Relaxed structures: Cd3S2Te

In Cd3S2Te, every Cd atom was replaced by Mg, Hg or Pb. Each began in the structure of Cd3S2Te, and the atoms and the lattice relaxed within its symmetry.

Cd3S2Te (P63mc), relaxed in r2SCAN (VASP):
{"group": "P6_3mc", "cell": {"a": 4.32, "c": 21.164}, "sites": [["Cd", "2b", "1/3", "2/3", 0], ["Cd", "2b", "1/3", "2/3", 0.3457], ["Cd", "2b", "1/3", "2/3", 0.6553], ["S", "2b", "1/3", "2/3", 0.1208], ["S", "2b", "1/3", "2/3", 0.4658], ["Te", "2b", "1/3", "2/3", 0.7894]]}

Cd3S2Te (P63mc), relaxed in PBEsol (VASP):
{"group": "P6_3mc", "cell": {"a": 4.274, "c": 21.038}, "sites": [["Cd", "2b", "1/3", "2/3", 0.0001], ["Cd", "2b", "1/3", "2/3", 0.3462], ["Cd", "2b", "1/3", "2/3", 0.6552], ["S", "2b", "1/3", "2/3", 0.1207], ["S", "2b", "1/3", "2/3", 0.4657], ["Te", "2b", "1/3", "2/3", 0.789]]}

Mg3S2Te (P63mc), relaxed in PBEsol (VASP):
{"group": "P6_3mc", "cell": {"a": 4.197, "c": 20.23}, "sites": [["Mg", "2b", "1/3", "2/3", 0.3477], ["Mg", "2b", "1/3", "2/3", 0.6509], ["Mg", "2b", "1/3", "2/3", 0.9998], ["S", "2b", "1/3", "2/3", 0.1206], ["S", "2b", "1/3", "2/3", 0.4687], ["Te", "2b", "1/3", "2/3", 0.7894]]}

Hg3S2Te (P63mc), relaxed in r2SCAN (VASP):
{"group": "P6_3mc", "cell": {"a": 4.346, "c": 21.417}, "sites": [["Hg", "2b", "1/3", "2/3", 0.0001], ["Hg", "2b", "1/3", "2/3", 0.3457], ["Hg", "2b", "1/3", "2/3", 0.6567], ["S", "2b", "1/3", "2/3", 0.1206], ["S", "2b", "1/3", "2/3", 0.4647], ["Te", "2b", "1/3", "2/3", 0.7893]]}

Hg3S2Te (P63mc), relaxed in PBEsol (VASP):
{"group": "P6_3mc", "cell": {"a": 4.305, "c": 21.246}, "sites": [["Hg", "2b", "1/3", "2/3", 0], ["Hg", "2b", "1/3", "2/3", 0.3459], ["Hg", "2b", "1/3", "2/3", 0.6566], ["S", "2b", "1/3", "2/3", 0.1206], ["S", "2b", "1/3", "2/3", 0.4648], ["Te", "2b", "1/3", "2/3", 0.7892]]}

Pb3S2Te (P63mc), unstable to distortion according to a learned potential, relaxed in PBEsol (VASP):
{"group": "P6_3mc", "cell": {"a": 5.023, "c": 19.822}, "sites": [["Pb", "2b", "1/3", "2/3", 0.3427], ["Pb", "2b", "1/3", "2/3", 0.6369], ["Pb", "2b", "1/3", "2/3", 0.9918], ["S", "2b", "1/3", "2/3", 0.1275], ["S", "2b", "1/3", "2/3", 0.4844], ["Te", "2b", "1/3", "2/3", 0.7937]]}

Hg3S2Te (P63mc), held on the lattice of Cd3S2Te, relaxed in r2SCAN (VASP):
{"group": "P6_3mc", "cell": {"a": 4.32, "c": 21.163}, "sites": [["Hg", "2b", "1/3", "2/3", 0.3457], ["Hg", "2b", "1/3", "2/3", 0.6562], ["Hg", "2b", "1/3", "2/3", 0.9996], ["S", "2b", "1/3", "2/3", 0.1209], ["S", "2b", "1/3", "2/3", 0.4653], ["Te", "2b", "1/3", "2/3", 0.7893]]}

Hg3S2Te (P63mc), held on the lattice of Cd3S2Te, relaxed in PBEsol (VASP):
{"group": "P6_3mc", "cell": {"a": 4.274, "c": 21.038}, "sites": [["Hg", "2b", "1/3", "2/3", 0.346], ["Hg", "2b", "1/3", "2/3", 0.6562], ["Hg", "2b", "1/3", "2/3", 0.9997], ["S", "2b", "1/3", "2/3", 0.1208], ["S", "2b", "1/3", "2/3", 0.4652], ["Te", "2b", "1/3", "2/3", 0.789]]}
